Relaxed structures: PtAu3

Films of PtAu3 with (11-20) faces were cut to different thicknesses. Each has the bulk's composition, and bare surfaces. The in-plane lattice was held at the bulk's, and all atoms relaxed.

The (11-20) surface of PtAu3 (P-6m2), 4.2 Å film, relaxed in r2SCAN:
12
Lattice="9.6696 0 0 0 4.9262 0 0 0 15.8129" pbc="T T F"
Au 2.365 0.962 6.503
Au 7.305 0.962 6.503
Au 4.835 2.291 6.502
Pt 0 2.339 6.659
Au 2.414 3.429 7.906
Au 7.256 3.429 7.906
Pt 0 4.801 7.906
Au 4.835 4.79 7.906
Pt 0 2.339 9.154
Au 2.365 0.962 9.31
Au 7.305 0.962 9.31
Au 4.835 2.291 9.311

The (11-20) surface of PtAu3 (P-6m2), 4.2 Å film, relaxed in PBEsol:
12
Lattice="9.5536 0 0 0 4.8889 0 0 0 15.8129" pbc="T T F"
Au 2.337 0.94 6.519
Au 7.216 0.94 6.519
Au 4.777 2.293 6.522
Pt 0 2.332 6.654
Au 2.386 3.387 7.906
Au 7.168 3.387 7.906
Pt 0 4.777 7.906
Au 4.777 4.771 7.906
Pt 0 2.332 9.159
Au 2.337 0.94 9.294
Au 7.216 0.94 9.294
Au 4.777 2.293 9.291

The (11-20) surface of PtAu3 (P-6m2), 5.6 Å film, relaxed in r2SCAN:
16
Lattice="9.6696 0 0 0 4.9262 0 0 0 17.2194" pbc="T T F"
Au 2.365 0.949 6.59
Au 7.305 0.949 6.59
Au 4.835 2.323 6.615
Pt 0 2.317 6.725
Au 2.391 3.406 7.672
Au 7.278 3.406 7.672
Au 4.835 4.81 7.718
Pt 0 4.83 7.838
Pt 0 2.367 9.382
Au 2.391 0.943 9.548
Au 7.278 0.943 9.548
Au 4.835 2.346 9.502
Pt 0 4.78 10.494
Au 2.365 3.412 10.629
Au 7.305 3.412 10.629
Au 4.835 4.786 10.604

The (11-20) surface of PtAu3 (P-6m2), 5.6 Å film, relaxed in PBEsol:
16
Lattice="9.5536 0 0 0 4.8889 0 0 0 17.2194" pbc="T T F"
Au 2.342 0.93 6.603
Au 7.212 0.93 6.603
Au 4.777 2.321 6.619
Pt 0 2.311 6.728
Au 2.368 3.365 7.722
Au 7.185 3.365 7.722
Pt 0 4.801 7.844
Au 4.777 4.792 7.755
Pt 0 2.357 9.376
Au 2.368 0.92 9.497
Au 7.185 0.92 9.497
Au 4.777 2.348 9.464
Pt 0 4.756 10.492
Au 2.342 3.374 10.617
Au 7.212 3.374 10.617
Au 4.777 4.765 10.601

The (11-20) surface of PtAu3 (P-6m2), 7.0 Å film, relaxed in r2SCAN:
20
Lattice="9.6696 0 0 0 4.9262 0 0 0 18.6259" pbc="T T F"
Au 2.374 0.954 6.499
Au 7.295 0.954 6.499
Au 4.835 2.344 6.497
Pt 0 2.297 6.758
Au 2.414 3.402 7.691
Au 7.255 3.402 7.691
Au 4.835 4.859 7.785
Pt 0 4.786 7.908
Au 2.402 0.85 9.313
Au 7.268 0.85 9.313
Pt 0 2.389 9.313
Au 4.835 2.461 9.313
Pt 0 4.786 10.718
Au 4.835 4.859 10.84
Au 2.414 3.402 10.935
Au 7.255 3.402 10.935
Pt 0 2.297 11.868
Au 2.374 0.954 12.127
Au 7.295 0.954 12.127
Au 4.835 2.344 12.128

The (11-20) surface of PtAu3 (P-6m2), 7.0 Å film, relaxed in PBEsol:
20
Lattice="9.5536 0 0 0 4.8889 0 0 0 18.6259" pbc="T T F"
Au 2.343 0.928 6.529
Au 7.211 0.928 6.529
Au 4.777 2.339 6.524
Pt 0 2.296 6.757
Au 2.387 3.357 7.756
Au 7.166 3.357 7.756
Au 4.777 4.837 7.802
Pt 0 4.765 7.924
Au 2.383 0.852 9.313
Au 7.17 0.852 9.313
Pt 0 2.377 9.313
Au 4.777 2.452 9.313
Pt 0 4.765 10.702
Au 4.777 4.837 10.824
Au 2.387 3.357 10.87
Au 7.166 3.357 10.87
Pt 0 2.296 11.869
Au 2.343 0.928 12.097
Au 7.211 0.928 12.097
Au 4.777 2.339 12.102

The (11-20) surface of PtAu3 (P-6m2), 8.4 Å film, relaxed in r2SCAN:
24
Lattice="9.6696 0 0 0 4.9262 0 0 0 20.0324" pbc="T T F"
Au 2.375 0.96 6.511
Au 7.294 0.96 6.511
Au 4.835 2.353 6.521
Pt 0 2.278 6.796
Au 2.408 3.414 7.652
Au 7.262 3.414 7.652
Au 4.835 4.851 7.732
Pt 0 4.773 7.963
Au 2.414 0.856 9.355
Au 7.256 0.856 9.355
Pt 0 2.366 9.377
Au 4.835 2.477 9.358
Au 4.835 0.014 10.675
Au 2.414 3.319 10.677
Au 7.256 3.319 10.677
Pt 0 4.829 10.655
Pt 0 2.31 12.07
Au 4.835 2.388 12.3
Au 2.408 0.951 12.38
Au 7.262 0.951 12.38
Pt 0 4.741 13.236
Au 2.375 3.423 13.522
Au 7.294 3.423 13.522
Au 4.835 4.816 13.511

The (11-20) surface of PtAu3 (P-6m2), 8.4 Å film, relaxed in PBEsol:
24
Lattice="9.5536 0 0 0 4.8889 0 0 0 20.0324" pbc="T T F"
Au 2.345 0.932 6.548
Au 7.208 0.932 6.548
Au 4.777 2.34 6.546
Pt 0 2.281 6.8
Au 2.384 3.366 7.72
Au 7.17 3.366 7.72
Au 4.777 4.824 7.764
Pt 0 4.756 7.956
Au 2.385 0.854 9.353
Au 7.169 0.854 9.353
Pt 0 2.369 9.382
Au 4.777 2.46 9.35
Au 4.777 0.015 10.682
Au 2.385 3.298 10.679
Au 7.169 3.298 10.679
Pt 0 4.814 10.65
Pt 0 2.312 12.077
Au 2.384 0.921 12.312
Au 7.17 0.921 12.312
Au 4.777 2.379 12.269
Pt 0 4.726 13.232
Au 2.345 3.376 13.485
Au 7.208 3.376 13.485
Au 4.777 4.784 13.486
